Relaxed structures: K2ScInO4

In K2ScInO4, a fraction x of the K atoms was replaced by Cs. Every composition used one cell of 16 atoms with 4 of these sites, and the atoms and the lattice relaxed.

K2ScInO4 (P2/m), relaxed in HSE06 (VASP):
{"group": "P2/m", "cell": {"a": 5.668, "b": 3.263, "c": 6.426, "beta": 107.29}, "sites": [["In", "1g", 0.5, 0, 0.5], ["K", "1a", 0, 0, 0], ["K", "1e", 0.5, 0.5, 0], ["O", "2m", 0.2178, 0, 0.6804], ["O", "2n", 0.2668, 0.5, 0.3176], ["Sc", "1f", 0, 0.5, 0.5]]}

K2ScInO4 (P2/m), relaxed in PBEsol (VASP):
{"group": "P2/m", "cell": {"a": 5.657, "b": 3.253, "c": 6.381, "beta": 107.47}, "sites": [["In", "1g", 0.5, 0, 0.5], ["K", "1a", 0, 0, 0], ["K", "1e", 0.5, 0.5, 0], ["O", "2m", 0.2167, 0, 0.6828], ["O", "2n", 0.2646, 0.5, 0.3146], ["Sc", "1f", 0, 0.5, 0.5]]}

K2ScInO4 (P2/m), relaxed in r2SCAN (VASP):
{"group": "P2/m", "cell": {"a": 5.671, "b": 3.264, "c": 6.419, "beta": 107.35}, "sites": [["In", "1g", 0.5, 0, 0.5], ["K", "1a", 0, 0, 0], ["K", "1e", 0.5, 0.5, 0], ["O", "2m", 0.218, 0, 0.6819], ["O", "2n", 0.2659, 0.5, 0.316], ["Sc", "1f", 0, 0.5, 0.5]]}

CsK3Sc2In2O8 (C2/m), relaxed in PBEsol (VASP):
{"group": "C2/m", "cell": {"a": 11.391, "b": 6.562, "c": 7.322, "beta": 120.67}, "sites": [["Cs", "2a", 0, 0, 0], ["In", "2c", 0, 0, 0.5], ["In", "2d", 0, 0.5, 0.5], ["K", "2b", 0, 0.5, 0], ["K", "4e", 0.25, 0.25, 0], ["O", "4i", 0.2284, 0.5, 0.6732], ["O", "4i", 0.2322, 0, 0.6813], ["O", "8j", 0.028, 0.2529, 0.3247], ["Sc", "4f", 0.25, 0.25, 0.5]]}

CsK3Sc2In2O8 (C2/m), relaxed in r2SCAN (VASP):
{"group": "C2/m", "cell": {"a": 11.427, "b": 6.586, "c": 7.379, "beta": 120.6}, "sites": [["Cs", "2a", 0, 0, 0], ["In", "2c", 0, 0, 0.5], ["In", "2d", 0, 0.5, 0.5], ["K", "2b", 0, 0.5, 0], ["K", "4e", 0.25, 0.25, 0], ["O", "4i", 0.2271, 0.5, 0.6719], ["O", "4i", 0.2312, 0, 0.6805], ["O", "8j", 0.0281, 0.2528, 0.3265], ["Sc", "4f", 0.25, 0.25, 0.5]]}

CsKScInO4 (P-1), relaxed in PBEsol (VASP):
{"group": "P-1", "cell": {"a": 6.585, "b": 6.617, "c": 7.455, "alpha": 64.09, "beta": 64.35, "gamma": 60.59}, "sites": [["Cs", "1a", 0, 0, 0], ["Cs", "1e", 0.5, 0.5, 0], ["In", "1g", 0, 0.5, 0.5], ["In", "1h", 0.5, 0.5, 0.5], ["K", "1c", 0, 0.5, 0], ["K", "1d", 0.5, 0, 0], ["O", "2i", 0.2195, 0.7299, 0.3324], ["O", "2i", 0.2288, 0.2109, 0.3265], ["O", "2i", 0.2727, 0.7892, 0.6663], ["O", "2i", 0.2808, 0.2708, 0.6752], ["Sc", "1b", 0, 0, 0.5], ["Sc", "1f", 0.5, 0, 0.5]]}

CsKScInO4 (P-1), relaxed in r2SCAN (VASP):
{"group": "P-1", "cell": {"a": 6.614, "b": 6.641, "c": 7.508, "alpha": 64.35, "beta": 64.57, "gamma": 60.67}, "sites": [["Cs", "1a", 0, 0, 0], ["Cs", "1e", 0.5, 0.5, 0], ["In", "1g", 0, 0.5, 0.5], ["In", "1h", 0.5, 0.5, 0.5], ["K", "1c", 0, 0.5, 0], ["K", "1d", 0.5, 0, 0], ["O", "2i", 0.2189, 0.7278, 0.3345], ["O", "2i", 0.2273, 0.2118, 0.3277], ["O", "2i", 0.2741, 0.7883, 0.6645], ["O", "2i", 0.2812, 0.2724, 0.6736], ["Sc", "1b", 0, 0, 0.5], ["Sc", "1f", 0.5, 0, 0.5]]}

Cs3KSc2In2O8 (C2/m), relaxed in PBEsol (VASP):
{"group": "C2/m", "cell": {"a": 11.593, "b": 6.656, "c": 7.594, "beta": 120.14}, "sites": [["Cs", "2a", 0, 0, 0], ["Cs", "4e", 0.25, 0.25, 0], ["In", "4f", 0.25, 0.25, 0.5], ["K", "2b", 0, 0.5, 0], ["O", "4i", 0.2171, 0.5, 0.6626], ["O", "4i", 0.22, 0, 0.6675], ["O", "8j", 0.0229, 0.251, 0.3337], ["Sc", "2c", 0, 0, 0.5], ["Sc", "2d", 0, 0.5, 0.5]]}

Cs3KSc2In2O8 (C2/m), relaxed in r2SCAN (VASP):
{"group": "C2/m", "cell": {"a": 11.652, "b": 6.697, "c": 7.666, "beta": 120.05}, "sites": [["Cs", "2a", 0, 0, 0], ["Cs", "4e", 0.25, 0.25, 0], ["In", "4f", 0.25, 0.25, 0.5], ["K", "2b", 0, 0.5, 0], ["O", "4i", 0.2169, 0.5, 0.6605], ["O", "4i", 0.2198, 0, 0.6653], ["O", "8j", 0.0243, 0.2511, 0.3354], ["Sc", "2c", 0, 0, 0.5], ["Sc", "2d", 0, 0.5, 0.5]]}

Cs2ScInO4 (P2/m), relaxed in HSE06 (VASP):
{"group": "P2/m", "cell": {"a": 5.867, "b": 3.366, "c": 6.996, "beta": 106.43}, "sites": [["Cs", "1a", 0, 0, 0], ["Cs", "1e", 0.5, 0.5, 0], ["In", "1g", 0.5, 0, 0.5], ["O", "2m", 0.2104, 0, 0.6596], ["O", "2n", 0.2745, 0.5, 0.3402], ["Sc", "1f", 0, 0.5, 0.5]]}

Cs2ScInO4 (P2/m), relaxed in PBEsol (VASP):
{"group": "P2/m", "cell": {"a": 5.852, "b": 3.352, "c": 6.942, "beta": 106.58}, "sites": [["Cs", "1a", 0, 0, 0], ["Cs", "1e", 0.5, 0.5, 0], ["In", "1g", 0.5, 0, 0.5], ["O", "2m", 0.2091, 0, 0.6616], ["O", "2n", 0.2725, 0.5, 0.3379], ["Sc", "1f", 0, 0.5, 0.5]]}

Cs2ScInO4 (P2/m), relaxed in r2SCAN (VASP):
{"group": "P2/m", "cell": {"a": 5.889, "b": 3.378, "c": 7.016, "beta": 106.46}, "sites": [["Cs", "1a", 0, 0, 0], ["Cs", "1e", 0.5, 0.5, 0], ["In", "1g", 0.5, 0, 0.5], ["O", "2m", 0.2101, 0, 0.6596], ["O", "2n", 0.2742, 0.5, 0.3402], ["Sc", "1f", 0, 0.5, 0.5]]}
